Relaxed structures: CsAu

In CsAu, every Cs atom was replaced by Na, K or Rb. Each began in the structure of CsAu, and the atoms and the lattice relaxed within its symmetry.

CsAu (Fm-3m), relaxed in HSE06 (VASP):
{"group": "Fm-3m", "cell": {"a": 7.463}, "sites": [["Au", "4b", 0, 0, 0.5], ["Cs", "4a", 0, 0, 0]]}

CsAu (Fm-3m), relaxed in PBEsol (VASP):
{"group": "Fm-3m", "cell": {"a": 7.125}, "sites": [["Au", "4b", 0, 0, 0.5], ["Cs", "4a", 0, 0, 0]]}

CsAu (Fm-3m), relaxed in r2SCAN (VASP):
{"group": "Fm-3m", "cell": {"a": 7.281}, "sites": [["Au", "4b", 0, 0, 0.5], ["Cs", "4a", 0, 0, 0]]}

CsAu (Fm-3m), relaxed in LDA (GPAW):
{"group": "Fm-3m", "cell": {"a": 6.906}, "sites": [["Au", "4b", 0, 0, 0.5], ["Cs", "4a", 0, 0, 0]]}

CsAu (Fm-3m), relaxed in optPBE-vdW (VASP):
{"group": "Fm-3m", "cell": {"a": 7.364}, "sites": [["Au", "4b", 0, 0, 0.5], ["Cs", "4a", 0, 0, 0]]}

CsAu (Fm-3m), relaxed in LC-ωPBE (VASP):
{"group": "Fm-3m", "cell": {"a": 7.439}, "sites": [["Au", "4b", 0, 0, 0.5], ["Cs", "4a", 0, 0, 0]]}

NaAu (Fm-3m), unstable to distortion according to a learned potential, relaxed in HSE06 (VASP):
{"group": "Fm-3m", "cell": {"a": 6.04}, "sites": [["Au", "4b", 0, 0, 0.5], ["Na", "4a", 0, 0, 0]]}

NaAu (Fm-3m), unstable to distortion according to a learned potential, relaxed in PBEsol (VASP):
{"group": "Fm-3m", "cell": {"a": 5.882}, "sites": [["Au", "4b", 0, 0, 0.5], ["Na", "4a", 0, 0, 0]]}

NaAu (Fm-3m), unstable to distortion according to a learned potential, relaxed in r2SCAN (VASP):
{"group": "Fm-3m", "cell": {"a": 5.906}, "sites": [["Au", "4b", 0, 0, 0.5], ["Na", "4a", 0, 0, 0]]}

NaAu (Fm-3m), unstable to distortion according to a learned potential, relaxed in LDA (GPAW):
{"group": "Fm-3m", "cell": {"a": 5.729}, "sites": [["Au", "4b", 0, 0, 0.5], ["Na", "4a", 0, 0, 0]]}

NaAu (Fm-3m), unstable to distortion according to a learned potential, relaxed in optPBE-vdW (VASP):
{"group": "Fm-3m", "cell": {"a": 6.016}, "sites": [["Au", "4b", 0, 0, 0.5], ["Na", "4a", 0, 0, 0]]}

NaAu (Fm-3m), unstable to distortion according to a learned potential, relaxed in LC-ωPBE (VASP):
{"group": "Fm-3m", "cell": {"a": 5.972}, "sites": [["Au", "4b", 0, 0, 0.5], ["Na", "4a", 0, 0, 0]]}

KAu (Fm-3m), relaxed in HSE06 (VASP):
{"group": "Fm-3m", "cell": {"a": 6.848}, "sites": [["Au", "4b", 0, 0, 0.5], ["K", "4a", 0, 0, 0]]}

KAu (Fm-3m), relaxed in PBEsol (VASP):
{"group": "Fm-3m", "cell": {"a": 6.612}, "sites": [["Au", "4b", 0, 0, 0.5], ["K", "4a", 0, 0, 0]]}

KAu (Fm-3m), relaxed in r2SCAN (VASP):
{"group": "Fm-3m", "cell": {"a": 6.665}, "sites": [["Au", "4b", 0, 0, 0.5], ["K", "4a", 0, 0, 0]]}

KAu (Fm-3m), relaxed in LDA (GPAW):
{"group": "Fm-3m", "cell": {"a": 6.382}, "sites": [["Au", "4b", 0, 0, 0.5], ["K", "4a", 0, 0, 0]]}

KAu (Fm-3m), relaxed in optPBE-vdW (VASP):
{"group": "Fm-3m", "cell": {"a": 6.769}, "sites": [["Au", "4b", 0, 0, 0.5], ["K", "4a", 0, 0, 0]]}

KAu (Fm-3m), relaxed in LC-ωPBE (VASP):
{"group": "Fm-3m", "cell": {"a": 6.752}, "sites": [["Au", "4b", 0, 0, 0.5], ["K", "4a", 0, 0, 0]]}

RbAu (Fm-3m), relaxed in HSE06 (VASP):
{"group": "Fm-3m", "cell": {"a": 7.144}, "sites": [["Au", "4b", 0, 0, 0.5], ["Rb", "4a", 0, 0, 0]]}

RbAu (Fm-3m), relaxed in PBEsol (VASP):
{"group": "Fm-3m", "cell": {"a": 6.874}, "sites": [["Au", "4b", 0, 0, 0.5], ["Rb", "4a", 0, 0, 0]]}

RbAu (Fm-3m), relaxed in r2SCAN (VASP):
{"group": "Fm-3m", "cell": {"a": 6.962}, "sites": [["Au", "4b", 0, 0, 0.5], ["Rb", "4a", 0, 0, 0]]}

RbAu (Fm-3m), relaxed in LDA (GPAW):
{"group": "Fm-3m", "cell": {"a": 6.654}, "sites": [["Au", "4b", 0, 0, 0.5], ["Rb", "4a", 0, 0, 0]]}

RbAu (Fm-3m), relaxed in optPBE-vdW (VASP):
{"group": "Fm-3m", "cell": {"a": 7.057}, "sites": [["Au", "4b", 0, 0, 0.5], ["Rb", "4a", 0, 0, 0]]}

RbAu (Fm-3m), relaxed in LC-ωPBE (VASP):
{"group": "Fm-3m", "cell": {"a": 7.092}, "sites": [["Au", "4b", 0, 0, 0.5], ["Rb", "4a", 0, 0, 0]]}

RbAu (Fm-3m), held on the lattice of CsAu, relaxed in HSE06 (VASP):
{"group": "Fm-3m", "cell": {"a": 7.442}, "sites": [["Au", "4b", 0, 0, 0.5], ["Rb", "4a", 0, 0, 0]]}

RbAu (Fm-3m), held on the lattice of CsAu, relaxed in PBEsol (VASP):
{"group": "Fm-3m", "cell": {"a": 7.125}, "sites": [["Au", "4b", 0, 0, 0.5], ["Rb", "4a", 0, 0, 0]]}

RbAu (Fm-3m), held on the lattice of CsAu, relaxed in r2SCAN (VASP):
{"group": "Fm-3m", "cell": {"a": 7.282}, "sites": [["Au", "4b", 0, 0, 0.5], ["Rb", "4a", 0, 0, 0]]}

RbAu (Fm-3m), held on the lattice of CsAu, relaxed in LDA (GPAW):
{"group": "Fm-3m", "cell": {"a": 6.906}, "sites": [["Au", "4b", 0, 0, 0.5], ["Rb", "4a", 0, 0, 0]]}

RbAu (Fm-3m), held on the lattice of CsAu, relaxed in optPBE-vdW (VASP):
{"group": "Fm-3m", "cell": {"a": 7.364}, "sites": [["Au", "4b", 0, 0, 0.5], ["Rb", "4a", 0, 0, 0]]}

RbAu (Fm-3m), held on the lattice of CsAu, relaxed in LC-ωPBE (VASP):
{"group": "Fm-3m", "cell": {"a": 7.427}, "sites": [["Au", "4b", 0, 0, 0.5], ["Rb", "4a", 0, 0, 0]]}
